Relaxed structures: GaAl3SbPAs2

The Sb and P atoms of GaAl3SbPAs2 were arranged in different patterns on the sites that they share. All patterns used one cell of 16 atoms with 4 of these sites, and the atoms and the lattice relaxed.

GaAl3SbPAs2 (Amm2), relaxed in r2SCAN+D3(BJ):
{"group": "Amm2", "cell": {"a": 4.043, "b": 8.101, "c": 11.433}, "sites": [["Al", "2a", 0, 0, 0.5049], ["Al", "4e", 0.5, 0.2338, 0.7526], ["As", "4d", 0, 0.2488, 0.3745], ["Ga", "2a", 0, 0, 0.9903], ["P", "2b", 0.5, 0, 0.6244], ["Sb", "2b", 0.5, 0, 0.1263]]}

GaAl3SbPAs2 (Imm2), Imm2 order with 100% unlike pairs, relaxed in PBEsol:
{"group": "Imm2", "cell": {"a": 8.114, "b": 8.12, "c": 11.465}, "sites": [["Al", "4c", 0.2368, 0, 0.7477], ["Al", "4d", 0, 0.2347, 0.0027], ["Al", "4d", 0, 0.2358, 0.5016], ["As", "8e", 0.2499, 0.2501, 0.6248], ["Ga", "4c", 0.2389, 0, 0.2483], ["P", "2a", 0, 0, 0.3735], ["P", "2a", 0, 0, 0.8746], ["Sb", "2b", 0, 0.5, 0.3752], ["Sb", "2b", 0, 0.5, 0.8767]]}

GaAl3SbPAs2 (Imm2), Imm2 order with 100% unlike pairs, relaxed in r2SCAN:
{"group": "Imm2", "cell": {"a": 8.13, "b": 8.135, "c": 11.485}, "sites": [["Al", "4c", 0.2369, 0, 0.7477], ["Al", "4d", 0, 0.2351, 0.0027], ["Al", "4d", 0, 0.2363, 0.5018], ["As", "8e", 0.25, 0.2498, 0.6247], ["Ga", "4c", 0.2389, 0, 0.2482], ["P", "2a", 0, 0, 0.3741], ["P", "2a", 0, 0, 0.8747], ["Sb", "2b", 0, 0.5, 0.3751], ["Sb", "2b", 0, 0.5, 0.8764]]}

GaAl3SbPAs2 (Imm2), Imm2 order with 100% unlike pairs, relaxed in r2SCAN+D3(BJ):
{"group": "Imm2", "cell": {"a": 8.092, "b": 8.097, "c": 11.432}, "sites": [["Al", "4c", 0.2368, 0, 0.7476], ["Al", "4d", 0, 0.2349, 0.0028], ["Al", "4d", 0, 0.2362, 0.5018], ["As", "8e", 0.25, 0.2498, 0.6247], ["Ga", "4c", 0.2388, 0, 0.2481], ["P", "2a", 0, 0, 0.3739], ["P", "2a", 0, 0, 0.8747], ["Sb", "2b", 0, 0.5, 0.3751], ["Sb", "2b", 0, 0.5, 0.8765]]}

GaAl3SbPAs2 (Imm2), Imm2 order with 50% unlike pairs, relaxed in HSE06:
{"group": "Imm2", "cell": {"a": 8.126, "b": 8.142, "c": 11.507}, "sites": [["Al", "4c", 0.248, 0, 0.7615], ["Al", "4c", 0.2498, 0, 0.2439], ["Al", "4d", 0, 0.2655, 0.4973], ["As", "8e", 0.25, 0.248, 0.375], ["Ga", "4d", 0, 0.2373, 0.9984], ["P", "2a", 0, 0, 0.1242], ["P", "2b", 0, 0.5, 0.6246], ["Sb", "2a", 0, 0, 0.623], ["Sb", "2b", 0, 0.5, 0.1261]]}

GaAl3SbPAs2 (Imm2), Imm2 order with 50% unlike pairs, relaxed in PBEsol:
{"group": "Imm2", "cell": {"a": 8.108, "b": 8.124, "c": 11.482}, "sites": [["Al", "4c", 0.2471, 0, 0.762], ["Al", "4c", 0.2498, 0, 0.2435], ["Al", "4d", 0, 0.266, 0.4969], ["As", "8e", 0.2494, 0.2526, 0.8751], ["Ga", "4d", 0, 0.2377, 0.9988], ["P", "2a", 0, 0, 0.1235], ["P", "2b", 0, 0.5, 0.6246], ["Sb", "2a", 0, 0, 0.6223], ["Sb", "2b", 0, 0.5, 0.1267]]}

GaAl3SbPAs2 (Imm2), Imm2 order with 50% unlike pairs, relaxed in r2SCAN:
{"group": "Imm2", "cell": {"a": 8.124, "b": 8.139, "c": 11.503}, "sites": [["Al", "4c", 0.2476, 0, 0.7617], ["Al", "4c", 0.25, 0, 0.244], ["Al", "4d", 0, 0.2655, 0.4971], ["As", "8e", 0.2498, 0.2519, 0.875], ["Ga", "4d", 0, 0.2375, 0.9985], ["P", "2a", 0, 0, 0.1239], ["P", "2b", 0, 0.5, 0.6245], ["Sb", "2a", 0, 0, 0.6228], ["Sb", "2b", 0, 0.5, 0.1262]]}

GaAl3SbPAs2 (Imm2), Imm2 order with 50% unlike pairs, relaxed in r2SCAN+D3(BJ):
{"group": "Imm2", "cell": {"a": 8.085, "b": 8.102, "c": 11.45}, "sites": [["Al", "4c", 0.2476, 0, 0.7619], ["Al", "4c", 0.2499, 0, 0.2439], ["Al", "4d", 0, 0.2656, 0.4971], ["As", "8e", 0.2498, 0.2523, 0.875], ["Ga", "4d", 0, 0.2374, 0.9984], ["P", "2a", 0, 0, 0.1239], ["P", "2b", 0, 0.5, 0.6246], ["Sb", "2a", 0, 0, 0.6227], ["Sb", "2b", 0, 0.5, 0.1261]]}
